Relaxed structures: Sc5Au4In

Films of Sc5Au4In were cut with (110) or (101) faces. Each has the bulk's composition, and bare surfaces. Indices refer to the conventional cell of the ordered crystal (P4/mmm). The in-plane lattice was held at the bulk's, and all atoms relaxed.

The (110) surface of Sc5Au4In (P4/mmm), 9.5 Å film, relaxed in r2SCAN:
40
Lattice="17.441 0 0 0 4.7892 0 0 0 20.1224" pbc="T T F"
In 8.721 0 6.389
Sc 0 2.395 6.417
Sc 3.378 2.395 6.43
Sc 6.752 2.395 6.443
Sc 10.689 2.395 6.443
Sc 14.063 2.395 6.43
Au 1.695 0 6.666
Au 5.114 0 6.673
Au 12.327 0 6.673
Au 15.746 0 6.666
Au 1.666 2.395 8.736
Au 5.093 2.395 8.721
Au 12.348 2.395 8.721
Au 15.775 2.395 8.736
In 8.721 2.395 8.825
Sc 0 0 8.904
Sc 3.388 0 8.895
Sc 6.745 0 8.907
Sc 10.696 0 8.907
Sc 14.053 0 8.895
Sc 0 2.395 11.219
Sc 3.388 2.395 11.228
Sc 6.745 2.395 11.216
Sc 10.696 2.395 11.216
Sc 14.053 2.395 11.228
In 8.721 0 11.297
Au 1.666 0 11.386
Au 5.093 0 11.402
Au 12.348 0 11.402
Au 15.775 0 11.386
Au 5.114 2.395 13.45
Au 12.327 2.395 13.45
Au 1.695 2.395 13.457
Au 15.746 2.395 13.457
Sc 0 0 13.706
Sc 3.378 0 13.693
Sc 6.752 0 13.68
Sc 10.689 0 13.68
Sc 14.063 0 13.693
In 8.721 2.395 13.733

The (110) surface of Sc5Au4In (P4/mmm), 9.5 Å film, relaxed in PBEsol:
40
Lattice="17.2709 0 0 0 4.7486 0 0 0 20.1224" pbc="T T F"
In 8.635 0 6.44
Sc 0 2.374 6.419
Sc 3.347 2.374 6.439
Sc 13.924 2.374 6.439
Sc 6.679 2.374 6.461
Sc 10.591 2.374 6.461
Au 1.677 0 6.699
Au 5.062 0 6.708
Au 12.209 0 6.708
Au 15.594 0 6.699
Au 1.649 2.374 8.721
Au 5.045 2.374 8.727
Au 12.226 2.374 8.727
Au 15.622 2.374 8.721
In 8.635 2.374 8.821
Sc 0 0 8.922
Sc 3.352 0 8.913
Sc 6.688 0 8.921
Sc 10.583 0 8.921
Sc 13.919 0 8.913
Sc 0 2.374 11.2
Sc 3.352 2.374 11.21
Sc 6.688 2.374 11.201
Sc 10.583 2.374 11.201
Sc 13.919 2.374 11.21
In 8.635 0 11.302
Au 1.649 0 11.402
Au 5.045 0 11.395
Au 12.226 0 11.395
Au 15.622 0 11.402
Au 1.677 2.374 13.423
Au 5.062 2.374 13.414
Au 12.209 2.374 13.414
Au 15.594 2.374 13.423
Sc 0 0 13.704
Sc 3.347 0 13.684
Sc 6.679 0 13.662
Sc 10.591 0 13.662
Sc 13.924 0 13.684
In 8.635 2.374 13.682

The (101) surface of Sc5Au4In (P4/mmm), 13.2 Å film, relaxed in r2SCAN:
40
Lattice="17.7668 0 0 0 3.3865 0 0 0 25.548" pbc="T T F"
Sc 10.434 0 6.643
Au 1.672 1.693 6.65
Sc 13.928 0 7.212
Au 4.607 1.693 7.219
In 8.121 1.693 7.579
Sc 17.438 0 7.774
Au 11.988 1.693 8.211
Sc 2.767 0 8.572
Au 15.447 1.693 8.709
Sc 5.974 0 8.948
Sc 10.013 0 9.731
Au 0.796 1.693 10.024
Sc 13.232 0 10.407
Au 4.029 1.693 10.631
In 7.714 1.693 10.905
Sc 16.439 0 11.048
Au 10.818 1.693 11.849
Sc 2.076 0 11.989
Sc 5.543 0 12.363
Au 14.583 1.693 12.506
Au 17.717 1.693 13.042
Sc 8.99 0 13.185
Sc 12.457 0 13.559
Au 3.714 1.693 13.699
Sc 15.861 0 14.5
In 6.818 1.693 14.644
Au 10.503 1.693 14.917
Sc 1.301 0 15.141
Au 13.737 1.693 15.524
Sc 4.52 0 15.817
Sc 8.559 0 16.6
Au 16.852 1.693 16.839
Sc 11.766 0 16.976
Au 2.545 1.693 17.337
Sc 14.862 0 17.774
In 6.412 1.693 17.969
Sc 0.605 0 18.336
Au 9.925 1.693 18.329
Sc 4.098 0 18.905
Au 12.861 1.693 18.898

The (101) surface of Sc5Au4In (P4/mmm), 13.2 Å film, relaxed in PBEsol:
40
Lattice="17.5943 0 0 0 3.3578 0 0 0 25.548" pbc="T T F"
Sc 10.314 0 6.689
Au 1.691 1.679 6.722
Sc 13.759 0 7.305
Au 4.596 1.679 7.284
In 7.982 1.679 7.559
Sc 17.269 0 7.795
Au 11.813 1.679 8.336
Sc 2.749 0 8.623
Au 15.302 1.679 8.78
Sc 5.922 0 9.009
Sc 9.825 0 9.72
Au 0.773 1.679 10.027
Sc 13.072 0 10.449
Au 4.007 1.679 10.665
In 7.603 1.679 10.942
Sc 16.267 0 11.059
Au 10.729 1.679 11.806
Sc 2.058 0 11.987
Sc 5.481 0 12.407
Au 14.439 1.679 12.517
Au 17.547 1.679 13.031
Sc 8.911 0 13.141
Sc 12.334 0 13.561
Au 3.663 1.679 13.742
Sc 15.719 0 14.489
In 6.788 1.679 14.606
Au 10.385 1.679 14.883
Sc 1.319 0 15.099
Au 13.619 1.679 15.521
Sc 4.567 0 15.828
Sc 8.47 0 16.539
Au 16.684 1.679 16.768
Sc 11.643 0 16.925
Au 2.578 1.679 17.212
Sc 14.717 0 17.753
In 6.41 1.679 17.989
Sc 0.633 0 18.243
Au 9.795 1.679 18.264
Au 12.701 1.679 18.826
Sc 4.078 0 18.859
